Computed properties of Zr3Mn3Ir3Si2Ge (Imm2)

This crystal was modelled from TiMnIrGe (F-43m) by replacing Ti by Zr, then replacing 66.7% of the Ge by Si in an ordered pattern.

How was it computed?
Our DFT code relaxed the cell in HSE06, with our DFT code's soft PAW datasets, plane waves to 420 eV, Gaussian smearing of 0.02 eV. A copy was also relaxed with r2SCAN (our DFT code) and the machine-learned potential SevenNet-l3i5.

Computing times, on virtual CPUs of a shared AMD EPYC server
Method | k-points | One run
HSE06 (our DFT code) | 6×6×6 | 2.3 min on 8 CPUs
r2SCAN (our DFT code) | 6×6×6 | 2.4 min on 1 CPU
mBJ (VASP) | 6×6×6 | not given
DD-PBE0 (our DFT code) | 4×4×4 | 1.7 min on 2 CPUs
SevenNet-l3i5 | n/a | under 1 s on 1 CPU
One run is the wall time to compute the 12-atom cell from scratch, at fixed geometry with those k-points, plus any analysis of its bands, orbitals and charges, which differs between methods. One run of DD-PBE0 (our DFT code) leaves out the run for its permittivity.

The properties listed below are for a state with no moment on Mn. Spin-orbit coupling is left out of the properties listed below, though the crystal holds Ir. The formation energy's elemental references include antiferromagnetic fcc Mn.

Where are the atoms?
The crystal is orthorhombic (Imm2). Its primitive cell in POSCAR format:
Zr3Mn3Ir3Si2Ge
1.0
0 -3.0673 3.0673
-6.1367 0 0
-3.0684 -6.1338 -3.0665
Zr Mn Ge Si Ir
3 3 1 2 3
Direct
0.9993 0.9998 0.0014
0.3333 0.3324 0.3333
0.6674 0.6678 0.6653
0.5016 0.7495 0.9968
0.8333 0.0876 0.3333
0.1651 0.413 0.6698
0.3333 0.8333 0.3333
0.6661 0.1662 0.6678
0.0005 0.5006 0.9989
0.1645 0.9175 0.6709
0.5021 0.2551 0.9958
0.8333 0.5772 0.3333

What is known of its stability?
At 0 K, PBEsol in our DFT code finds no imaginary vibration at the zone centre.

What does the calculation predict?
Property | HSE06 | r2SCAN | SevenNet-l3i5
Band gap (eV) | 1.73 | 0.95 | n/a
Formation energy (eV/atom) | −0.362 | −0.470 | −0.527
Volume per atom (Å³) | 14.43 | 14.49 | 14.70
Bulk modulus (GPa) | n/a | n/a | 182
Harmonic-mean hole mass (m_e) | 0.33 | 0.37 | n/a

PBEsol in our DFT code disagrees on the band gap, giving 0.48 eV.